Relaxed structures: Ba2YNbO6

A uniaxial stress strained Ba2YNbO6 along [111]. Positive strain is tensile. The atoms and the rest of the lattice relaxed, so that the only stress is the imposed one.

Ba2YNbO6 (Fm-3m), -0.5% uniaxial strain along [111], relaxed in PBEsol (VASP):
{"group": "R-3m", "cell": {"a": 5.953, "c": 14.487}, "sites": [["Ba", "6c", 0, 0, 0.2503], ["Nb", "3b", 0, 0, 0.5], ["O", "18h", 0.0185, 0.5092, 0.2457], ["Y", "3a", 0, 0, 0]]}

Ba2YNbO6 (Fm-3m), +0.5% uniaxial strain along [111], relaxed in PBEsol (VASP):
{"group": "R-3m", "cell": {"a": 5.935, "c": 14.633}, "sites": [["Ba", "6c", 0, 0, 0.2496], ["Nb", "3b", 0, 0, 0.5], ["O", "18h", 0.0177, 0.5089, 0.2452], ["Y", "3a", 0, 0, 0]]}

Ba2YNbO6 (Fm-3m), +1% uniaxial strain along [111], relaxed in PBEsol (VASP):
{"group": "R-3m", "cell": {"a": 5.926, "c": 14.705}, "sites": [["Ba", "6c", 0, 0, 0.2492], ["Nb", "3b", 0, 0, 0.5], ["O", "18h", 0.0173, 0.5087, 0.245], ["Y", "3a", 0, 0, 0]]}

Ba2YNbO6 (Fm-3m), +1% uniaxial strain along [111], other dimensions held, relaxed in PBEsol (VASP):
{"group": "R-3m", "cell": {"a": 5.944, "c": 14.705}, "sites": [["Ba", "6c", 0, 0, 0.2494], ["Nb", "3b", 0, 0, 0.5], ["O", "18h", 0.0177, 0.5088, 0.2451], ["Y", "3a", 0, 0, 0]]}
